Crystal record: Sc2TaVNb4P4 (Pm)

Sc2TaVNb4P4 was built from ScTaNb2P2 (Pmn21; itself made from ZrNbP by substitution) by replacing 50% of the Ta by V in an ordered pattern.

How was it computed?
Structure relaxed by PBEsol in the program VASP. Also run on that structure: r2SCAN (Quantum ESPRESSO). Relaxed separately: the machine-learned potential PET-MAD-S 1.6.

Computing times, on virtual CPUs of a shared server
Method | k-points | One run
PBEsol (VASP) | 9×5×4 | not given
r2SCAN (Quantum ESPRESSO) | 9×5×4 | 6.1 min on 16 CPUs
PET-MAD-S 1.6 | n/a | under 1 s on 1 CPU
One run is the wall time to compute the 12-atom cell from scratch, at fixed geometry with those k-points, plus any analysis of its bands, orbitals and charges, which differs between methods.

The density of states is a broadened average over interpolated bands, and can be 20% or more from the value at the Fermi level itself. The formation energy's elemental references include orthorhombic P.

Where are the atoms?
The crystal is monoclinic (Pm). Its primitive cell in POSCAR format:
Sc2TaVNb4P4
1.0
0 3.4341 0
-0.0021 0 6.6836
8.1875 0 -0.0026
P Sc Nb V Ta
4 2 4 1 1
Direct
0 0.0226 0.3483
0.5 0.9845 0.8527
0 0.4981 0.1421
0.5 0.4903 0.6439
0.5 0.7194 0.333
0 0.2816 0.8366
0.5 0.6106 0.9408
0 0.8974 0.0606
0.5 0.1057 0.5591
0 0.3912 0.4381
0.5 0.2191 0.1751
0 0.7795 0.6697

What does the calculation predict?
Formation energy (eV/atom): PBEsol gives −0.942, PET-MAD-S 1.6 gives −0.962
Volume per atom (Å³): PBEsol gives 15.66, PET-MAD-S 1.6 gives 16.01
Bulk modulus (GPa): PET-MAD-S 1.6 gives 163
Density of states within 0.4 eV of E_F (states/eV per atom): PBEsol gives 0.53, r2SCAN gives 0.48

It has no band gap in PBEsol, and the states at the Fermi level are mainly Nb d and V d.

What is known of its stability?
At 0 K, PET-MAD-S 1.6 finds no imaginary vibration in a supercell of 24 atoms.